Tetragonal Hf5RhRu4 from first principles

This crystal was derived from Hf5RhCo4 (P4/mmm) by replacing Co by Ru.

The geometry is from r2SCAN (VASP, 450 eV cutoff) under symmetry constraints. Values from PBEsol (Quantum ESPRESSO) and the machine-learned potential MACE-MPA-0 follow a separate relaxation.

Computing times, on virtual CPUs of a shared Intel Xeon server
Method | k-points | One run
r2SCAN (VASP) | 11×11×2 | not given
r2SCAN (GPAW) | 11×11×2 | 4 min on 8 CPUs
PBEsol (Quantum ESPRESSO) | 11×11×2 | not given
r2SCAN-L (VASP) | 11×11×2 | not given
MACE-MPA-0 | n/a | under 1 s on 1 CPU
One run is the wall time to compute the 10-atom cell from scratch, at fixed geometry with those k-points, plus any analysis of its bands, orbitals and charges, which differs between methods.

The density of states is a broadened average over interpolated bands, and can be 20% or more from the value at the Fermi level itself.

Property | r2SCAN | PBEsol | MACE-MPA-0
Formation energy (eV/atom) | −0.905 | −0.794 | −0.823
Volume per atom (Å³) | 16.82 | 16.53 | 17.15
Bulk modulus (GPa) | n/a | n/a | 185
Density of states at E_F (states/eV per atom) | 0.32 | 0.38 | n/a

It has no band gap in r2SCAN, and the states at the Fermi level are mainly Ru d and Hf d.

At 0 K, MACE-MPA-0 finds no imaginary vibration in a supercell of 40 atoms.

The crystal is tetragonal (P4/mmm). Its primitive cell in extended XYZ format, in Å:
10
Lattice="3.2371 0 0 0 3.2371 0 0 0 16.0511" pbc="T T T"
Ru 1.619 1.619 1.612
Ru 1.619 1.619 14.439
Ru 1.619 1.619 4.838
Ru 1.619 1.619 11.213
Rh 1.619 1.619 8.026
Hf 0 0 0
Hf 0 0 3.208
Hf 0 0 12.843
Hf 0 0 6.413
Hf 0 0 9.638